Monoclinic CuPtAg4 from first principles

CuPtAg4 was modelled from AuAg2 (Immm) by replacing 50% of the Au by Cu in an ordered pattern, then replacing Au by Pt.

We optimised the atoms and lattice with plane-wave r2SCAN in our DFT code, keeping the symmetry. For comparison we relaxed it with the hybrid HSE06 (our DFT code), PBEsol (our DFT code) and the machine-learned potential PET-MAD-S 1.6.

Computing times, on virtual CPUs of a shared AMD EPYC server
Method | k-points | One run
r2SCAN (our DFT code) | 9×9×8 | 1.7 min on 1 CPU
PBEsol (our DFT code) | 9×9×8 | 72 s on 1 CPU
MS-B86bl (VASP) | 9×9×8 | not given
r2SCAN+SOC (our DFT code) | 9×9×8 | 1.8 min on 2 CPUs
HSE06 (our DFT code) | 7×7×7 | 47 s on 6 CPUs
HISS (our DFT code) | 7×7×7 | 58 s on 6 CPUs
PET-MAD-S 1.6 | n/a | under 1 s on 1 CPU
One run is the wall time to compute the 6-atom cell from scratch, at fixed geometry with those k-points, plus any analysis of its bands, orbitals and charges, which differs between methods.

HSE06 tends to make a metal's bands too wide and its moments too large, so a GGA is often nearer to measurement. The density of states is a broadened average over interpolated bands, and can be 20% or more from the value at the Fermi level itself.

data_CuPtAg4
_symmetry_space_group_name_H-M 'C2/m'
_symmetry_Int_Tables_number 12
_cell_length_a 4.913
_cell_length_b 8.531
_cell_length_c 4.881
_cell_angle_alpha 90
_cell_angle_beta 110.37
_cell_angle_gamma 90
loop_
_atom_site_label
_atom_site_fract_x
_atom_site_fract_y
_atom_site_fract_z
Ag1 0 0.1634 0.5
Ag2 0 0.3351 0
Cu1 0 0 0
Pt1 0 0.5 0.5

At 0 K, r2SCAN finds no imaginary vibration at the zone centre. In r2SCAN it is unstable against its elements.

Property | r2SCAN | HSE06 | PBEsol | PET-MAD-S 1.6
Formation energy (eV/atom) | 0.027 | 0.005 | 0.041 | 0.029
Volume per atom (Å³) | 15.98 | 16.31 | 15.51 | 16.06
Bulk modulus (GPa) | n/a | 114 | 147 | 116
Density of states at E_F (states/eV per atom) | 0.29 | 0.26 | 0.32 | n/a
Shear modulus (GPa) | n/a | 35 | 39 | 43
Debye temperature from elasticity (K) | n/a | 230 | 241 | 252
Highest phonon at Γ (cm⁻¹) | 195 | 188 | 204 | 193

It has no band gap in r2SCAN. It has none in HSE06 or HISS either.